Orthorhombic Pb2CaFeO4 from first principles

Pb2CaFeO4 was derived from Sr2CaFeO4 (Pmmm; itself made from SrFeO2 by substitution) by replacing Sr by Pb.

Method
PBEsol: plane-wave DFT (VASP), gave the structure
SevenNet-0: machine-learned potential, relaxed for itself
r2SCAN: meta-GGA DFT (VASP), at the PBEsol geometry

Computing times, on virtual CPUs of a shared server
Method | k-points | One run
PBEsol (VASP) | 11×9×5 | 2.4 min on 8 CPUs
r2SCAN (VASP) | 11×9×5 | 31 min on 8 CPUs
SevenNet-0 | n/a | under 1 s on 1 CPU
One run is the wall time to compute the 8-atom cell from scratch, at fixed geometry with those k-points, plus any analysis of its bands, orbitals and charges, which differs between methods.

A machine-learned potential finds that this structure, once disturbed, distorts and gains at least 163 meV per atom. The density of states is a broadened average over interpolated bands, and can be 20% or more from the value at the Fermi level itself. PBEsol often misses the gap of magnetic compounds like this one. Bulk Pb2CaFeO4 was computed with parallel spins. At its relaxed geometry under PBEsol, one antiparallel start ends about 110 meV per magnetic atom higher, and no other order was tried.

Structure
data_Pb2CaFeO4
_symmetry_space_group_name_H-M 'Pmmm'
_symmetry_Int_Tables_number 47
_cell_length_a 3.505
_cell_length_b 4.272
_cell_length_c 8.176
_cell_angle_alpha 90
_cell_angle_beta 90
_cell_angle_gamma 90
loop_
_atom_site_label
_atom_site_fract_x
_atom_site_fract_y
_atom_site_fract_z
O1 0 0.5 0
O2 0 0 0.2775
O3 0 0.5 0.5
Ca1 0 0 0
Fe1 0 0 0.5
Pb1 0.5 0.5 0.272

Properties
Method | Formation energy (eV/atom) | Spin moment per atom (μB) | Volume per atom (Å³) | Density of states at E_F (states/eV per atom)
PBEsol | −1.325 | 0.41 | 15.30 | 0.27
SevenNet-0 | n/a | n/a | 16.14 | n/a
r2SCAN | n/a | 0.48 | n/a | 0.15

It has no band gap in PBEsol, and the states at the Fermi level are mainly Fe d.

Stability
At 0 K, SevenNet-0 finds it unstable, with imaginary vibration at the zone centre (down to 222i cm⁻¹).